Relaxed structures: Fe4Pt4Ni5

In Fe4Pt4Ni5, a fraction x of the Fe atoms was replaced by Mn. Every composition used one cell of 13 atoms with 4 of these sites, and the atoms and the lattice relaxed.

Fe4Pt4Ni5 (I4/m), spin-polarized, relaxed in r2SCAN:
{"group": "I4/m", "cell": {"a": 9.423, "c": 3.716}, "sites": [["Fe", "8h", 0.139, 0.2218, 0], ["Ni", "2a", 0, 0, 0], ["Ni", "8h", 0.0445, 0.8189, 0.5], ["Pt", "8h", 0.0909, 0.6273, 0]]}

Fe4Pt4Ni5 (I4/m), spin-polarized, relaxed in PBEsol:
{"group": "I4/m", "cell": {"a": 9.373, "c": 3.651}, "sites": [["Fe", "8h", 0.1428, 0.2221, 0], ["Ni", "2a", 0, 0, 0], ["Ni", "8h", 0.0413, 0.8193, 0.5], ["Pt", "8h", 0.0875, 0.6275, 0]]}

MnFe3Pt4Ni5 (Cm), spin-polarized, relaxed in PBEsol:
{"group": "Cm", "cell": {"a": 13.264, "b": 3.664, "c": 9.386, "beta": 134.93}, "sites": [["Fe", "2a", 0.1413, 0, 0.9196], ["Fe", "2a", 0.2208, 0, 0.3611], ["Fe", "2a", 0.3577, 0.5, 0.0782], ["Mn", "2a", 0.2785, 0.5, 0.637], ["Ni", "2a", 0.0019, 0, 0.0031], ["Ni", "2a", 0.0414, 0.5, 0.2219], ["Ni", "2a", 0.1819, 0.5, 0.1404], ["Ni", "2a", 0.3187, 0, 0.8631], ["Ni", "2a", 0.4608, 0, 0.7795], ["Pt", "2a", 0.0874, 0, 0.4603], ["Pt", "2a", 0.1258, 0.5, 0.7148], ["Pt", "2a", 0.3725, 0, 0.2831], ["Pt", "2a", 0.4113, 0.5, 0.5377]]}

Mn2Fe2Pt4Ni5 (Cm), spin-polarized, relaxed in PBEsol:
{"group": "Cm", "cell": {"a": 13.298, "b": 3.67, "c": 9.401, "beta": 134.97}, "sites": [["Fe", "2a", 0.1394, 0, 0.36], ["Fe", "2a", 0.2195, 0, 0.0791], ["Mn", "2a", 0.2784, 0.5, 0.919], ["Mn", "2a", 0.3582, 0.5, 0.6377], ["Ni", "2a", 0.0032, 0, 0.0039], ["Ni", "2a", 0.0443, 0.5, 0.8636], ["Ni", "2a", 0.1816, 0.5, 0.2231], ["Ni", "2a", 0.3187, 0, 0.7765], ["Ni", "2a", 0.4607, 0, 0.1429], ["Pt", "2a", 0.0884, 0, 0.7139], ["Pt", "2a", 0.1249, 0.5, 0.5352], ["Pt", "2a", 0.373, 0, 0.462], ["Pt", "2a", 0.4097, 0.5, 0.2832]]}

Mn3FePt4Ni5 (Cm), spin-polarized, not the ground state, relaxed in PBEsol:
{"group": "Cm", "cell": {"a": 13.309, "b": 3.677, "c": 9.407, "beta": 134.93}, "sites": [["Fe", "2a", 0.3605, 0.5, 0.0797], ["Mn", "2a", 0.141, 0, 0.9204], ["Mn", "2a", 0.221, 0, 0.3607], ["Mn", "2a", 0.2799, 0.5, 0.639], ["Ni", "2a", 0.0395, 0.5, 0.2214], ["Ni", "2a", 0.1821, 0.5, 0.1397], ["Ni", "2a", 0.3184, 0, 0.8629], ["Ni", "2a", 0.4577, 0, 0.7769], ["Ni", "2a", 0.4988, 0.5, 0.0006], ["Pt", "2a", 0.0895, 0, 0.4635], ["Pt", "2a", 0.1255, 0.5, 0.7152], ["Pt", "2a", 0.3748, 0, 0.2837], ["Pt", "2a", 0.4113, 0.5, 0.5362]]}

Mn4Pt4Ni5 (I4/m), spin-polarized, not the ground state, relaxed in r2SCAN:
{"group": "I4/m", "cell": {"a": 9.57, "c": 3.744}, "sites": [["Mn", "8h", 0.1413, 0.218, 0], ["Ni", "2a", 0, 0, 0], ["Ni", "8h", 0.0367, 0.8183, 0.5], ["Pt", "8h", 0.0887, 0.6229, 0]]}

Mn4Pt4Ni5 (I4/m), spin-polarized, not the ground state, relaxed in PBEsol:
{"group": "I4/m", "cell": {"a": 9.421, "c": 3.683}, "sites": [["Mn", "8h", 0.14, 0.2199, 0], ["Ni", "2a", 0, 0, 0], ["Ni", "8h", 0.0427, 0.8184, 0.5], ["Pt", "8h", 0.09, 0.6248, 0]]}
